Relaxed structures: InGaSSe

In a sheet of InGaSSe, every In atom was replaced by Na, K or Tl. Each began in the structure of InGaSSe, and the atoms and the in-plane lattice relaxed within its symmetry.

A sheet of NaGaSSe, unstable to distortion according to a learned potential, relaxed in PBE (VASP):
4
Lattice="3.8909 0 0 -1.9454 3.3696 0 0 0 18.189" pbc="T T F"
Se 0 0 6.276
Ga 1.945 1.123 7.438
Na 1.945 1.123 10.588
S 0 0 12.03

A sheet of KGaSSe, unstable to distortion according to a learned potential, relaxed in PBE (VASP):
4
Lattice="4.5667 0 0 -2.2833 3.9548 0 0 0 18.5587" pbc="T T F"
Ga 2.283 1.318 6.809
Se 0 0 6.9
K 2.283 1.318 11.022
S 0 0 12.338

A sheet of TlGaSSe, relaxed in PBE (VASP):
4
Lattice="3.9181 0 0 -1.9591 3.3932 0 0 0 18.0447" pbc="T T F"
Se 0 0 6.505
Ga 1.959 1.131 7.639
Tl 1.959 1.131 10.306
S 0 0 11.594

A sheet of NaGaSSe, held on the lattice of InGaSSe, relaxed in PBE (VASP):
4
Lattice="3.8607 0 0 -1.9304 3.3435 0 0 0 18.0069" pbc="T T F"
Se 0 0 6.163
Ga 1.93 1.114 7.339
Na 1.93 1.114 10.482
S 0 0 11.957
